Computed properties of Ga6Al2P4SbAs3 (Cm)

Ga6Al2P4SbAs3 was derived from Ga3AlP2Sb2 (Pm; itself made from GaP by substitution) by replacing 75% of the Sb by As in an ordered pattern.

Structure relaxed by HSE06 in the program VASP. Relaxed separately: r2SCAN (VASP).

Computing times, on virtual CPUs of a shared Intel Xeon server
Method | k-points | One run
HSE06 (VASP) | 2×2×2 | 6.8 min on 16 CPUs
r2SCAN (VASP) | 4×4×4 | 2.7 min on 12 CPUs
OFR2 (VASP) | 4×4×4 | 3.7 min on 4 CPUs
M11 (VASP) | 2×2×2 | 7.9 min on 12 CPUs
One run is the wall time to compute the 16-atom cell from scratch, at fixed geometry with those k-points, plus any analysis of its bands, orbitals and charges, which differs between methods. Semilocal runs correct the energies, forces and stresses of HSE06 (VASP) for a coarse k-mesh, and a single run's time leaves them out.

Spin-orbit coupling is left out of the properties listed below, though the crystal holds Sb. The formation energy's elemental references include orthorhombic P. The HSE06 k-mesh is coarse, which can put its gap about 0.05 eV off.

data_Ga6Al2P4SbAs3
_symmetry_space_group_name_H-M 'Cm'
_symmetry_Int_Tables_number 8
_cell_length_a 13.056
_cell_length_b 7.933
_cell_length_c 9.473
_cell_angle_alpha 90
_cell_angle_beta 133.47
_cell_angle_gamma 90
loop_
_atom_site_label
_atom_site_fract_x
_atom_site_fract_y
_atom_site_fract_z
Al1 0.9113 0 0.3258
Al2 0.3971 0 0.3119
P1 0.3976 0.2486 0.1724
P2 0.7279 0 0.326
P3 0.2218 0 0.3277
Ga1 0.8413 0 0.6568
Ga2 0.3339 0 0.6604
Ga3 0.1766 0.2421 0.8492
Ga4 0.0819 0.2514 0.1729
Sb1 0.6455 0 0.661
As1 0.1462 0 0.665
As2 0.4834 0.2499 0.8381

At 0 K, the machine-learned potential PET-OMat-S finds no imaginary vibration at the zone centre. Its HSE06 energy of mixing from Ga3AlP2Sb2 and Ga3AlP2As2 in the Pm structure is +12 meV/atom.

Property | HSE06 | r2SCAN
Band gap (eV) | 1.30 | 0.88
Formation energy (eV/atom) | −0.470 | −0.467
Volume per atom (Å³) | 22.25 | 22.20

In HSE06 the gap is direct in this ordered cell; the valence edge is mainly As p and Sb p. M11 typically makes a semiconductor's gap 4.2 eV too wide. The hybrid M11 in the program VASP disagrees on the band gap, giving 5.42 eV. PBEsol in the program VASP disagrees on the band gap, giving 0.44 eV.